Crystal record: CoPt7Ge2 (Cm)

CoPt7Ge2 was derived from Pd4Ge (Cmmm) by replacing 87.5% of the Pd by Pt in an ordered pattern, then replacing Pd by Co.

Method
The geometry is from r2SCAN (500 eV cutoff) under symmetry constraints. Values from the hybrid HSE06 and PBEsol follow a separate relaxation.

Computing times, on virtual CPUs of a shared AMD EPYC server
Method | k-points | One run
r2SCAN | 7×6×6 | 2.6 min on 4 CPUs
PBEsol | 7×6×6 | 3.2 min on 1 CPU
r2SCAN+rVV10 | 7×6×6 | 2.5 min on 2 CPUs
HSE06 | 7×6×6 | 3.1 min on 16 CPUs
PBEsol+DMFT (w2dynamics) | 6×6×6 | not given
One run is the wall time to compute the 10-atom cell from scratch, at fixed geometry with those k-points, plus any analysis of its bands, orbitals and charges, which differs between methods. DMFT's k-points and times are for primitive cells, which can have fewer atoms, and one run covers its bands and all the iterations of its loop.

r2SCAN tends to overstate a metal's moments. HSE06 tends to make a metal's bands too wide and its moments too large, so a GGA is often nearer to measurement. Bulk CoPt7Ge2 was computed with parallel spins. At its relaxed geometry under PBEsol, the lower of two antiparallel starts ends within 15 meV per magnetic atom, so the true order is left open. That test may not hold for r2SCAN, which finds much larger moments.

Structure
The crystal is monoclinic (Cm). Its primitive cell in extended XYZ format, in Å:
10
Lattice="1.9725 -5.1598 0 3.9534 0.0032 3.8848 -3.9534 -0.0032 3.8848" pbc="T T T"
Ge 1.972 -5.155 0.04
Ge 1.972 -5.155 3.845
Pt -1.976 -1.514 3.886
Pt 1.978 -1.511 3.883
Pt -0.003 -3.592 3.9
Pt 3.95 -3.589 3.869
Pt 1.964 -3.587 1.942
Pt 1.986 -3.6 5.827
Pt 0.007 -1.491 5.827
Co -0.016 -1.764 1.942

Properties
Property | Method and value
Formation energy (eV/atom) | r2SCAN gives −0.214, HSE06 gives −0.380, PBEsol gives −0.160
Spin moment per atom (μB) | r2SCAN gives 0.24, HSE06 gives 0.28, PBEsol gives 0.20
Volume per atom (Å³) | r2SCAN gives 15.85, HSE06 gives 15.95, PBEsol gives 15.48
Bulk modulus (GPa) | PBEsol gives 208

It has no band gap in r2SCAN. It has none in HSE06 either. The machine-learned potential SevenNet-0 disagrees on the bulk modulus, giving 142 GPa. Dynamical mean-field theory (PBEsol+DMFT in w2dynamics; U = 7.3 eV and J = 0.88 eV on Co d) describes the paramagnet at 600 K. Such results depend on U and J. The paramagnet is a metal whose quasiparticles are damped, so its mass enhancement is rough. It has a mass enhancement of 3.4 and unscreened d moments of up to 1.5 μB.

Stability
At 0 K, r2SCAN finds no imaginary vibration at the zone centre, though the machine-learned potential SevenNet-0 finds a vibration that is very soft or unstable.